Relaxed structures: LaIr2SnGe

In LaIr2SnGe, one Ge atom in 8 was replaced by Al or In. All runs used one cell of 40 atoms, in which the atoms and the lattice relaxed.

LaIr2SnGe (P4/nmm), relaxed in r2SCAN (our DFT code):
{"group": "P4/nmm", "origin": 2, "cell": {"a": 4.429, "c": 10.43}, "sites": [["Ge", "2b", 0.25, 0.75, 0.5], ["Ir", "2a", 0.25, 0.75, 0], ["Ir", "2c", 0.25, 0.25, 0.6114], ["La", "2c", 0.25, 0.25, 0.2659], ["Sn", "2c", 0.25, 0.25, 0.8631]]}

LaIr2SnGe (P4/nmm), relaxed in PBEsol (our DFT code):
{"group": "P4/nmm", "origin": 2, "cell": {"a": 4.391, "c": 10.398}, "sites": [["Ge", "2b", 0.25, 0.75, 0.5], ["Ir", "2a", 0.25, 0.75, 0], ["Ir", "2c", 0.25, 0.25, 0.6118], ["La", "2c", 0.25, 0.25, 0.2651], ["Sn", "2c", 0.25, 0.25, 0.8619]]}

LaIr2SnGe (P4/nmm), relaxed in GAM (VASP):
{"group": "P4/nmm", "origin": 2, "cell": {"a": 4.472, "c": 10.47}, "sites": [["Ge", "2b", 0.25, 0.75, 0.5], ["Ir", "2a", 0.25, 0.75, 0], ["Ir", "2c", 0.25, 0.25, 0.61], ["La", "2c", 0.25, 0.25, 0.2654], ["Sn", "2c", 0.25, 0.25, 0.8616]]}

LaIr2SnGe (P4/nmm), relaxed in HSE06 (our DFT code):
{"group": "P4/nmm", "origin": 2, "cell": {"a": 4.413, "c": 10.401}, "sites": [["Ge", "2b", 0.25, 0.75, 0.5], ["Ir", "2a", 0.25, 0.75, 0], ["Ir", "2c", 0.25, 0.25, 0.6115], ["La", "2c", 0.25, 0.25, 0.2659], ["Sn", "2c", 0.25, 0.25, 0.8632]]}

Al substituting for Ge in LaIr2SnGe (P4/nmm), 1 in 8, relaxed in r2SCAN (our DFT code):
{"group": "I-4m2", "cell": {"a": 8.837, "c": 20.955}, "sites": [["Al", "2a", 0, 0, 0], ["Ge", "2b", 0, 0, 0.5], ["Ge", "4f", 0, 0.5, 0.003], ["Ge", "8g", 0.2463, 0.2463, 0], ["Ir", "2c", 0, 0.5, 0.25], ["Ir", "2d", 0, 0.5, 0.75], ["Ir", "4e", 0, 0, 0.2504], ["Ir", "8h", 0.2497, 0.2503, 0.25], ["Ir", "8i", 0, 0.2491, 0.4443], ["Ir", "8i", 0, 0.2528, 0.9431], ["La", "8i", 0, 0.2487, 0.6165], ["La", "8i", 0, 0.2513, 0.1189], ["Sn", "8i", 0, 0.2496, 0.818], ["Sn", "8i", 0, 0.25, 0.3187]]}

Al substituting for Ge in LaIr2SnGe (P4/nmm), 1 in 8, relaxed in PBEsol (our DFT code):
{"group": "I-4m2", "cell": {"a": 8.761, "c": 20.901}, "sites": [["Al", "2a", 0, 0, 0], ["Ge", "2b", 0, 0, 0.5], ["Ge", "4f", 0, 0.5, 0.0029], ["Ge", "8g", 0.2469, 0.2469, 0], ["Ir", "2c", 0, 0.5, 0.25], ["Ir", "2d", 0, 0.5, 0.75], ["Ir", "4e", 0, 0, 0.2504], ["Ir", "8h", 0.2497, 0.2503, 0.25], ["Ir", "8i", 0, 0.2488, 0.444], ["Ir", "8i", 0, 0.2532, 0.943], ["La", "8i", 0, 0.2488, 0.6169], ["La", "8i", 0, 0.2513, 0.1191], ["Sn", "8i", 0, 0.2495, 0.8187], ["Sn", "8i", 0, 0.25, 0.3193]]}

Al substituting for Ge in LaIr2SnGe (P4/nmm), 1 in 8, relaxed in GAM (VASP):
{"group": "I-4m2", "cell": {"a": 8.921, "c": 21.038}, "sites": [["Al", "2a", 0, 0, 0], ["Ge", "2b", 0, 0, 0.5], ["Ge", "4f", 0, 0.5, 0.002], ["Ge", "8g", 0.2472, 0.2472, 0], ["Ir", "2c", 0, 0.5, 0.25], ["Ir", "2d", 0, 0.5, 0.75], ["Ir", "4e", 0, 0, 0.2511], ["Ir", "8h", 0.2494, 0.2506, 0.25], ["Ir", "8i", 0, 0.2494, 0.4453], ["Ir", "8i", 0, 0.253, 0.9434], ["La", "8i", 0, 0.248, 0.1172], ["La", "8i", 0, 0.2481, 0.6171], ["Sn", "8i", 0, 0.249, 0.8184], ["Sn", "8i", 0, 0.2513, 0.3198]]}

Al substituting for Ge in LaIr2SnGe (P4/nmm), 1 in 8, relaxed in HSE06 (our DFT code):
{"group": "I-4m2", "cell": {"a": 8.81, "c": 20.878}, "sites": [["Al", "2a", 0, 0, 0], ["Ge", "2b", 0, 0, 0.5], ["Ge", "4f", 0, 0.5, 0.0038], ["Ge", "8g", 0.2467, 0.2467, 0], ["Ir", "2c", 0, 0.5, 0.25], ["Ir", "2d", 0, 0.5, 0.75], ["Ir", "4e", 0, 0, 0.2503], ["Ir", "8h", 0.2499, 0.2501, 0.25], ["Ir", "8i", 0, 0.2488, 0.4442], ["Ir", "8i", 0, 0.2533, 0.9434], ["La", "8i", 0, 0.2483, 0.6166], ["La", "8i", 0, 0.2516, 0.1191], ["Sn", "8i", 0, 0.2495, 0.8182], ["Sn", "8i", 0, 0.2502, 0.3186]]}

In substituting for Ge in LaIr2SnGe (P4/nmm), 1 in 8, relaxed in r2SCAN (our DFT code):
{"group": "I-4m2", "cell": {"a": 8.875, "c": 20.964}, "sites": [["Ge", "2b", 0, 0, 0.5], ["Ge", "4f", 0, 0.5, 0.0065], ["Ge", "8g", 0.2485, 0.2485, 0], ["In", "2a", 0, 0, 0], ["Ir", "2c", 0, 0.5, 0.25], ["Ir", "2d", 0, 0.5, 0.75], ["Ir", "4e", 0, 0, 0.249], ["Ir", "8h", 0.2497, 0.2503, 0.75], ["Ir", "8i", 0, 0.2481, 0.4432], ["Ir", "8i", 0, 0.2661, 0.9428], ["La", "8i", 0, 0.2497, 0.6162], ["La", "8i", 0, 0.2549, 0.1212], ["Sn", "8i", 0, 0.2481, 0.3178], ["Sn", "8i", 0, 0.2502, 0.8183]]}

In substituting for Ge in LaIr2SnGe (P4/nmm), 1 in 8, relaxed in PBEsol (our DFT code):
{"group": "I-4m2", "cell": {"a": 8.796, "c": 20.915}, "sites": [["Ge", "2b", 0, 0, 0.5], ["Ge", "4f", 0, 0.5, 0.0071], ["Ge", "8g", 0.249, 0.249, 0], ["In", "2a", 0, 0, 0], ["Ir", "2c", 0, 0.5, 0.25], ["Ir", "2d", 0, 0.5, 0.75], ["Ir", "4e", 0, 0, 0.2488], ["Ir", "8h", 0.2495, 0.2505, 0.75], ["Ir", "8i", 0, 0.2475, 0.4427], ["Ir", "8i", 0, 0.2669, 0.9427], ["La", "8i", 0, 0.2496, 0.6166], ["La", "8i", 0, 0.2544, 0.1214], ["Sn", "8i", 0, 0.2481, 0.3183], ["Sn", "8i", 0, 0.2503, 0.819]]}

In substituting for Ge in LaIr2SnGe (P4/nmm), 1 in 8, relaxed in GAM (VASP):
{"group": "I-4m2", "cell": {"a": 8.976, "c": 21.012}, "sites": [["Ge", "2b", 0, 0, 0.5], ["Ge", "4f", 0, 0.5, 0.008], ["Ge", "8g", 0.2483, 0.2483, 0], ["In", "2a", 0, 0, 0], ["Ir", "2c", 0, 0.5, 0.25], ["Ir", "2d", 0, 0.5, 0.75], ["Ir", "4e", 0, 0, 0.2488], ["Ir", "8h", 0.2495, 0.2505, 0.75], ["Ir", "8i", 0, 0.2475, 0.4442], ["Ir", "8i", 0, 0.2692, 0.9437], ["La", "8i", 0, 0.2463, 0.6164], ["La", "8i", 0, 0.2547, 0.1227], ["Sn", "8i", 0, 0.2482, 0.3186], ["Sn", "8i", 0, 0.2505, 0.8192]]}

In substituting for Ge in LaIr2SnGe (P4/nmm), 1 in 8, relaxed in HSE06 (our DFT code):
{"group": "I-4m2", "cell": {"a": 8.847, "c": 20.893}, "sites": [["Ge", "2b", 0, 0, 0.5], ["Ge", "4f", 0, 0.5, 0.0072], ["Ge", "8g", 0.2488, 0.2488, 0], ["In", "2a", 0, 0, 0], ["Ir", "2c", 0, 0.5, 0.25], ["Ir", "2d", 0, 0.5, 0.75], ["Ir", "4e", 0, 0, 0.2489], ["Ir", "8h", 0.2495, 0.2505, 0.75], ["Ir", "8i", 0, 0.2481, 0.4431], ["Ir", "8i", 0, 0.2667, 0.9431], ["La", "8i", 0, 0.2489, 0.6163], ["La", "8i", 0, 0.2551, 0.1214], ["Sn", "8i", 0, 0.2483, 0.3177], ["Sn", "8i", 0, 0.2502, 0.8184]]}
